Monoclinic Bi4In4Se8TeS3 from first principles

Bi4In4Se8TeS3 was derived from BiSbSe2Te (R-3m; itself made from Sb2Se2Te by substitution) by replacing Sb by As, then replacing 75% of the Te by S in an ordered pattern, then replacing As by In.

We optimised the atoms and lattice with plane-wave rev-vdW-DF2 in VASP, keeping the symmetry. We then ran the hybrid HSE06+D3(BJ) (VASP) on the result.

Computing times, on virtual CPUs of a shared Intel Xeon server
Method | k-points | One run
rev-vdW-DF2 (VASP) | 5×3×1 | 4.7 min on 4 CPUs
r2SCAN+D3(BJ) (VASP) | 5×3×1 | 5.8 min on 2 CPUs
r2SCAN0 (VASP) | 3×2×1 | 5.7 min on 12 CPUs
HSE06+D3(BJ) (VASP) | 3×2×1 | 7.5 min on 12 CPUs
One run is the wall time to compute the 20-atom cell from scratch, at fixed geometry with those k-points, plus any analysis of its bands, orbitals and charges, which differs between methods.

Spin-orbit coupling is left out of the properties listed below, though the crystal holds Bi and Te. The formation energy's elemental references include the S8 molecule.

The crystal is monoclinic (Pm). Its primitive cell in POSCAR format:
Bi4In4Se8TeS3
1.0
-2.0604 -3.5688 0
-6.0545 3.4956 -0.1482
1.6712 -0.9649 -18.9876
Se In S Te Bi
8 4 3 1 4
Direct
0.5 0.1714 0.9389
0 0.6615 0.935
0.5 0.8677 0.0763
0 0.3704 0.077
0 0.1227 0.4173
0.5 0.6195 0.4149
0 0.8081 0.5598
0.5 0.3531 0.5786
0.5 0.9427 0.3479
0 0.4403 0.3464
0.5 0.0052 0.6153
0 0.5213 0.6553
0 0.739 0.2585
0.5 0.236 0.2589
0 0.2928 0.7554
0.5 0.7967 0.7385
0 0.9768 0.8565
0.5 0.4636 0.8463
0 0.0546 0.1611
0.5 0.5566 0.1621

Property | rev-vdW-DF2 | HSE06+D3(BJ)
Band gap (eV) | 0.33 | 0.95
Formation energy (eV/atom) | −0.431 | n/a
Volume per atom (Å³) | 27.41 | n/a
Harmonic-mean electron mass (m_e) | 0.115 | n/a

In rev-vdW-DF2 the gap is direct; the valence edge is mainly Se p. r2SCAN0 typically makes a semiconductor's gap 0.7 eV too wide. The hybrid r2SCAN0 in the program VASP disagrees on the band gap, giving 1.69 eV. The machine-learned potential PET-MAD-S 1.6+D3(BJ) disagrees on the formation energy, giving −0.554 eV/atom.

At 0 K, the machine-learned potential PET-MAD-S 1.6+D3(BJ) finds it unstable against strain.